Relaxed structures: Cd2Sn2S3Se

Hydrostatic pressure was applied to Cd2Sn2S3Se. The atoms and the lattice relaxed at each pressure.

Cd2Sn2S3Se (Cm), at 2 GPa, relaxed in PBEsol (GPAW):
{"group": "Cm", "cell": {"a": 12.901, "b": 3.98, "c": 6.891, "beta": 100.33}, "sites": [["Cd", "2a", 0.4944, 0, 0.5053], ["Cd", "2a", 0.4989, 0.5, 0.9923], ["S", "2a", 0.1211, 0.5, 0.8765], ["S", "2a", 0.3822, 0, 0.1231], ["S", "2a", 0.3864, 0.5, 0.634], ["Se", "2a", 0.1126, 0, 0.3681], ["Sn", "2a", 0.2506, 0, 0.7564], ["Sn", "2a", 0.2539, 0.5, 0.2442]]}

Cd2Sn2S3Se (Cm), at 4 GPa, relaxed in PBEsol (GPAW):
{"group": "Cm", "cell": {"a": 12.748, "b": 3.955, "c": 6.839, "beta": 100.45}, "sites": [["Cd", "2a", 0.4944, 0, 0.5055], ["Cd", "2a", 0.4988, 0.5, 0.9922], ["S", "2a", 0.1194, 0.5, 0.8745], ["S", "2a", 0.384, 0, 0.1251], ["S", "2a", 0.3842, 0.5, 0.6317], ["Se", "2a", 0.1143, 0, 0.3696], ["Sn", "2a", 0.2504, 0, 0.7563], ["Sn", "2a", 0.2544, 0.5, 0.2452]]}

Cd2Sn2S3Se (Cm), at 6 GPa, relaxed in PBEsol (GPAW):
{"group": "Cm", "cell": {"a": 12.615, "b": 3.931, "c": 6.799, "beta": 100.55}, "sites": [["Cd", "2a", 0.4945, 0, 0.5058], ["Cd", "2a", 0.4989, 0.5, 0.992], ["S", "2a", 0.1189, 0.5, 0.8737], ["S", "2a", 0.3831, 0.5, 0.6308], ["S", "2a", 0.3846, 0, 0.1257], ["Se", "2a", 0.115, 0, 0.3701], ["Sn", "2a", 0.2504, 0, 0.7563], ["Sn", "2a", 0.2547, 0.5, 0.2456]]}
